Relaxed structures: OsAs2

One point defect at a time was put into OsAs2: As vacancy; As-on-Os antisite. The perfect cell has 24 atoms. Its lattice was held, and the atoms relaxed.

OsAs2 (Pnnm), relaxed in AM05 (VASP):
{"group": "Pnnm", "cell": {"a": 5.42, "b": 6.183, "c": 2.999}, "sites": [["As", "4g", 0.1702, 0.3647, 0], ["Os", "2a", 0, 0, 0]]}

A neutral As vacancy in OsAs2 (Pnnm), 24-atom cell, relaxed in r2SCAN (our DFT code):
23
Lattice="-5.4208 0 -6.0818 5.4208 0 -6.0818 5.4208 -6.208 0" pbc="T T T"
Os -0.01 -0.012 -12.138
As 3.86 -5.215 -10.643
Os 2.7 -3.143 -10.643
As 1.78 -0.829 -10.643
As 0.913 -3.95 -9.096
As 4.486 -2.242 -9.118
Os -0.01 -0.012 -9.148
As 3.616 -5.393 -7.621
Os 2.71 -3.112 -7.598
As 1.769 -0.826 -7.46
Os 5.319 -6.17 -6.177
As 6.333 -3.95 -6.108
As 0.949 -3.932 -6.085
As 4.498 -2.296 -6.081
As -0.935 -2.242 -6.087
As 3.669 -5.403 -4.561
Os 2.752 -3.203 -4.561
As 0.949 -3.932 -3.037
As 4.498 -2.296 -3.042
Os 5.319 -6.17 -2.945
As 1.769 -0.826 -1.662
As 3.616 -5.393 -1.502
Os 2.71 -3.112 -1.525

A neutral As vacancy in OsAs2 (Pnnm), 24-atom cell, relaxed in PBEsol (our DFT code):
23
Lattice="-5.4207 0 -6.0141 5.4207 0 -6.0141 5.4207 -6.1867 0" pbc="T T T"
As 3.841 -5.192 -10.525
Os 2.702 -3.114 -10.525
As 1.773 -0.832 -10.525
As 0.919 -3.946 -9.005
As 4.492 -2.224 -9.022
Os -0.02 -0.015 -9.039
As 3.625 -5.365 -7.519
Os 2.711 -3.098 -7.507
As 1.773 -0.829 -7.377
Os 5.345 -6.152 -6.071
As 0.935 -3.931 -6.02
As 6.34 -3.946 -6.03
As 4.504 -2.285 -6.013
As -0.929 -2.224 -6.013
Os 5.401 -0.015 -5.996
As 3.64 -5.38 -4.511
Os 2.74 -3.195 -4.511
As 0.935 -3.931 -3.001
As 4.504 -2.285 -3.008
Os 5.345 -6.152 -2.95
As 1.773 -0.829 -1.644
As 3.625 -5.365 -1.503
Os 2.711 -3.098 -1.514

A neutral As vacancy in OsAs2 (Pnnm), 24-atom cell, relaxed in AM05 (VASP):
23
Lattice="-5.4202 0 -5.9989 5.4202 0 -5.9989 5.4202 -6.1826 0" pbc="T T T"
As 3.846 -5.181 -10.498
Os 2.702 -3.111 -10.498
As 1.773 -0.834 -10.498
As 0.918 -3.946 -8.982
As 4.491 -2.221 -8.998
Os -0.019 -0.016 -9.016
As 3.622 -5.36 -7.5
Os 2.71 -3.096 -7.489
As 1.772 -0.831 -7.361
Os 5.344 -6.148 -6.057
As 0.934 -3.931 -6.005
As 6.338 -3.946 -6.015
As 4.505 -2.283 -5.998
As -0.929 -2.221 -6
Os 5.401 -0.016 -5.982
As 3.639 -5.376 -4.499
Os 2.74 -3.193 -4.499
As 0.934 -3.931 -2.994
As 4.505 -2.283 -3
Os 5.344 -6.148 -2.941
As 1.772 -0.831 -1.637
As 3.622 -5.36 -1.498
Os 2.71 -3.096 -1.51

A neutral As-on-Os antisite in OsAs2 (Pnnm), 24-atom cell, relaxed in r2SCAN (our DFT code):
{"group": "C2/m", "cell": {"a": 10.842, "b": 12.164, "c": 8.242, "beta": 131.13}, "sites": [["As", "2d", 0, 0.5, 0.5], ["As", "4i", 0.2189, 0, 0.1077], ["As", "4i", 0.2317, 0.5, 0.1413], ["As", "8j", 0.0993, 0.3658, 0.3636], ["As", "8j", 0.1, 0.1239, 0.367], ["As", "8j", 0.2329, 0.251, 0.1348], ["Os", "2c", 0, 0, 0.5], ["Os", "4g", 0, 0.1248, 0], ["Os", "4g", 0, 0.3737, 0], ["Os", "4h", 0, 0.242, 0.5]]}

A neutral As-on-Os antisite in OsAs2 (Pnnm), 24-atom cell, relaxed in PBEsol (our DFT code):
{"group": "C2/m", "cell": {"a": 10.841, "b": 12.028, "c": 8.226, "beta": 131.22}, "sites": [["As", "2d", 0, 0.5, 0.5], ["As", "4i", 0.2201, 0, 0.1081], ["As", "4i", 0.2321, 0.5, 0.1433], ["As", "8j", 0.0982, 0.1244, 0.3648], ["As", "8j", 0.1006, 0.3667, 0.3627], ["As", "8j", 0.2338, 0.2503, 0.136], ["Os", "2c", 0, 0, 0.5], ["Os", "4g", 0, 0.1248, 0], ["Os", "4g", 0, 0.3733, 0], ["Os", "4h", 0, 0.2444, 0.5]]}

A neutral As-on-Os antisite in OsAs2 (Pnnm), 24-atom cell, relaxed in AM05 (VASP):
{"group": "C2/m", "cell": {"a": 10.84, "b": 11.998, "c": 8.222, "beta": 131.24}, "sites": [["As", "2d", 0, 0.5, 0.5], ["As", "4i", 0.2203, 0, 0.1082], ["As", "4i", 0.2322, 0.5, 0.1438], ["As", "8j", 0.0978, 0.1246, 0.3643], ["As", "8j", 0.1009, 0.3668, 0.3626], ["As", "8j", 0.234, 0.2503, 0.1362], ["Os", "2c", 0, 0, 0.5], ["Os", "4g", 0, 0.1249, 0], ["Os", "4g", 0, 0.3732, 0], ["Os", "4h", 0, 0.2447, 0.5]]}
